Relaxed structures: AgCu2Al

In AgCu2Al, every Al atom was replaced by Co or Sn. Each began in the structure of AgCu2Al, and the atoms and the lattice relaxed within its symmetry.

AgCu2Al (P-6m2), relaxed in PBEsol (VASP):
{"group": "P-6m2", "cell": {"a": 2.76, "c": 8.3}, "sites": [["Ag", "1b", 0, 0, 0.5], ["Al", "1a", 0, 0, 0], ["Cu", "2h", "1/3", "2/3", 0.2361]]}

AgCu2Al (P-6m2), relaxed in LDA (GPAW):
{"group": "P-6m2", "cell": {"a": 2.734, "c": 8.192}, "sites": [["Ag", "1b", 0, 0, 0.5], ["Al", "1a", 0, 0, 0], ["Cu", "2h", "1/3", "2/3", 0.2362]]}

AgCu2Sn (P-6m2), unstable to distortion according to a learned potential, relaxed in PBEsol (VASP):
{"group": "P-6m2", "cell": {"a": 3.013, "c": 8.248}, "sites": [["Ag", "1b", 0, 0, 0.5], ["Cu", "2h", "1/3", "2/3", 0.2562], ["Sn", "1a", 0, 0, 0]]}

AgCu2Sn (P-6m2), unstable to distortion according to a learned potential, relaxed in LDA (GPAW):
{"group": "P-6m2", "cell": {"a": 2.995, "c": 8.054}, "sites": [["Ag", "1b", 0, 0, 0.5], ["Cu", "2h", "1/3", "2/3", 0.2561], ["Sn", "1a", 0, 0, 0]]}

AgCu2Co (P-6m2), held on the lattice of AgCu2Al, spin-polarized, relaxed in PBEsol (VASP):
{"group": "P-6m2", "cell": {"a": 2.761, "c": 8.3}, "sites": [["Ag", "1b", 0, 0, 0.5], ["Co", "1a", 0, 0, 0], ["Cu", "2h", "1/3", "2/3", 0.2315]]}
